Relaxed structures: TiW2CN2

Films of TiW2CN2 with (11-20) faces were cut to different thicknesses. Each has the bulk's composition, and bare surfaces. Indices refer to the conventional cell of the ordered crystal (P-6m2). The in-plane lattice was held at the bulk's, and all atoms relaxed.

The (11-20) surface of TiW2CN2 (P-6m2), 4.3 Å film, relaxed in PBEsol:
18
Lattice="8.3691 0 0 0 4.9631 0 0 0 15.8658" pbc="T T F"
W 1.379 2.577 6.604
Ti 4.185 2.627 6.59
W 6.99 2.577 6.604
N 2.781 4.013 6.643
N 5.588 4.013 6.643
C 0 4.086 6.61
W 1.409 0.045 7.933
W 6.96 0.045 7.933
C 0 1.65 7.933
N 2.809 1.626 7.933
N 5.56 1.626 7.933
Ti 4.185 4.855 7.933
N 2.781 4.013 9.223
N 5.588 4.013 9.223
W 1.379 2.577 9.262
Ti 4.185 2.627 9.276
W 6.99 2.577 9.262
C 0 4.086 9.255

The (11-20) surface of TiW2CN2 (P-6m2), 4.3 Å film, relaxed in r2SCAN:
18
Lattice="8.4112 0 0 0 4.9865 0 0 0 15.8658" pbc="T T F"
W 1.372 2.588 6.6
W 7.039 2.588 6.6
Ti 4.206 2.658 6.594
N 2.793 4.033 6.628
N 5.618 4.033 6.628
C 0 4.103 6.606
W 1.412 0.044 7.933
W 7 0.044 7.933
N 2.821 1.62 7.933
N 5.59 1.62 7.933
C 0 1.651 7.933
Ti 4.206 4.879 7.933
N 2.793 4.033 9.237
N 5.618 4.033 9.237
W 1.372 2.588 9.265
W 7.039 2.588 9.265
Ti 4.206 2.658 9.272
C 0 4.103 9.26

The (11-20) surface of TiW2CN2 (P-6m2), 5.7 Å film, relaxed in PBEsol:
24
Lattice="8.3691 0 0 0 4.9631 0 0 0 17.2987" pbc="T T F"
W 1.375 2.585 6.626
Ti 4.185 2.622 6.574
W 6.994 2.585 6.626
C 0 4.08 6.586
N 2.797 4.008 6.666
N 5.572 4.008 6.666
W 1.419 0.013 7.905
W 6.95 0.013 7.905
C 0 1.645 7.929
N 2.805 1.648 7.909
N 5.564 1.648 7.909
Ti 4.185 4.924 7.891
Ti 4.185 2.442 9.408
W 1.419 2.494 9.394
W 6.95 2.494 9.394
C 0 4.127 9.369
N 2.805 4.13 9.389
N 5.564 4.13 9.389
N 2.797 1.527 10.633
N 5.572 1.527 10.633
W 1.375 0.103 10.673
Ti 4.185 0.14 10.724
W 6.994 0.103 10.673
C 0 1.599 10.713

The (11-20) surface of TiW2CN2 (P-6m2), 5.7 Å film, relaxed in r2SCAN:
24
Lattice="8.4112 0 0 0 4.9865 0 0 0 17.2987" pbc="T T F"
W 1.369 2.6 6.616
W 7.043 2.6 6.616
Ti 4.206 2.659 6.57
N 2.804 4.031 6.649
N 5.608 4.031 6.649
C 0 4.099 6.579
W 1.421 0.01 7.903
W 6.99 0.01 7.903
C 0 1.646 7.917
N 2.813 1.648 7.894
N 5.598 1.648 7.894
Ti 4.206 4.937 7.897
Ti 4.206 2.444 9.402
W 1.421 2.503 9.396
W 6.99 2.503 9.396
C 0 4.139 9.381
N 2.813 4.141 9.404
N 5.598 4.141 9.404
N 2.804 1.538 10.649
N 5.608 1.538 10.649
W 1.369 0.107 10.683
W 7.043 0.107 10.683
Ti 4.206 0.166 10.729
C 0 1.606 10.72

The (11-20) surface of TiW2CN2 (P-6m2), 7.2 Å film, relaxed in PBEsol:
30
Lattice="8.3691 0 0 0 4.9631 0 0 0 18.7316" pbc="T T F"
W 1.372 2.576 6.609
Ti 4.185 2.631 6.587
W 6.998 2.576 6.609
C 0 4.074 6.592
N 2.785 4 6.67
N 5.585 4 6.67
W 1.408 0.023 7.913
W 6.962 0.023 7.913
N 2.797 1.642 7.928
N 5.572 1.642 7.928
C 0 1.653 7.934
Ti 4.185 4.907 7.891
W 1.42 2.488 9.366
Ti 4.185 2.486 9.366
W 6.949 2.488 9.366
N 2.795 4.149 9.366
N 5.574 4.149 9.366
C 0 4.16 9.366
W 1.408 0.023 10.818
W 6.962 0.023 10.818
N 2.797 1.642 10.803
N 5.572 1.642 10.803
C 0 1.653 10.798
Ti 4.185 4.907 10.841
W 1.372 2.576 12.123
Ti 4.185 2.631 12.145
W 6.998 2.576 12.123
N 2.785 4 12.062
N 5.585 4 12.062
C 0 4.074 12.14

The (11-20) surface of TiW2CN2 (P-6m2), 7.2 Å film, relaxed in r2SCAN:
30
Lattice="8.4112 0 0 0 4.9865 0 0 0 18.7316" pbc="T T F"
W 1.366 2.594 6.599
W 7.045 2.594 6.599
Ti 4.206 2.662 6.585
N 2.793 4.021 6.649
N 5.618 4.021 6.649
C 0 4.096 6.584
W 1.41 0.024 7.911
W 7.001 0.024 7.911
N 2.807 1.642 7.915
N 5.604 1.642 7.915
C 0 1.656 7.922
Ti 4.206 4.922 7.886
W 1.424 2.494 9.366
Ti 4.206 2.502 9.366
W 6.987 2.494 9.366
C 0 4.173 9.366
N 2.805 4.165 9.366
N 5.606 4.165 9.366
W 1.41 0.024 10.821
W 7.001 0.024 10.821
N 2.807 1.642 10.817
N 5.604 1.642 10.817
C 0 1.656 10.809
Ti 4.206 4.922 10.846
W 1.366 2.594 12.133
W 7.045 2.594 12.133
Ti 4.206 2.662 12.147
N 2.793 4.021 12.083
N 5.618 4.021 12.083
C 0 4.096 12.148

The (11-20) surface of TiW2CN2 (P-6m2), 8.6 Å film, relaxed in PBEsol:
36
Lattice="8.3691 0 0 0 4.9631 0 0 0 20.1645" pbc="T T F"
W 1.374 2.569 6.61
Ti 4.185 2.622 6.587
W 6.995 2.569 6.61
C 0 4.071 6.582
N 2.788 3.995 6.665
N 5.581 3.995 6.665
W 1.407 0.024 7.9
W 6.962 0.024 7.9
N 2.79 1.645 7.937
N 5.579 1.645 7.937
C 0 1.656 7.948
Ti 4.185 4.916 7.885
W 1.415 2.492 9.381
Ti 4.185 2.473 9.368
W 6.954 2.492 9.381
N 2.788 4.144 9.371
N 5.581 4.144 9.371
C 0 4.155 9.358
W 1.415 0.01 10.784
W 6.954 0.01 10.784
C 0 1.674 10.807
N 2.788 1.662 10.793
N 5.581 1.662 10.793
Ti 4.185 4.954 10.797
C 0 4.138 12.216
N 2.79 4.127 12.227
N 5.579 4.127 12.227
Ti 4.185 2.434 12.279
W 1.407 2.505 12.264
W 6.962 2.505 12.264
N 2.788 1.513 13.499
N 5.581 1.513 13.499
W 1.374 0.088 13.554
Ti 4.185 0.14 13.578
W 6.995 0.088 13.554
C 0 1.59 13.583

The (11-20) surface of TiW2CN2 (P-6m2), 8.6 Å film, relaxed in r2SCAN:
36
Lattice="8.4112 0 0 0 4.9865 0 0 0 20.1645" pbc="T T F"
W 1.366 2.586 6.595
W 7.045 2.586 6.595
Ti 4.206 2.662 6.577
N 2.793 4.019 6.639
N 5.618 4.019 6.639
C 0 4.093 6.566
W 1.409 0.023 7.892
W 7.002 0.023 7.892
N 2.799 1.647 7.92
N 5.613 1.647 7.92
C 0 1.66 7.935
Ti 4.206 4.929 7.884
W 1.418 2.499 9.377
Ti 4.206 2.482 9.357
W 6.994 2.499 9.377
C 0 4.17 9.357
N 2.796 4.16 9.372
N 5.615 4.16 9.372
W 1.418 0.006 10.787
W 6.994 0.006 10.787
C 0 1.677 10.807
N 2.796 1.667 10.792
N 5.615 1.667 10.792
Ti 4.206 4.975 10.807
N 2.799 4.14 12.245
N 5.613 4.14 12.245
C 0 4.153 12.23
Ti 4.206 2.436 12.28
W 1.409 2.517 12.273
W 7.002 2.517 12.273
N 2.793 1.525 13.525
N 5.618 1.525 13.525
W 1.366 0.093 13.57
W 7.045 0.093 13.57
Ti 4.206 0.169 13.587
C 0 1.6 13.599
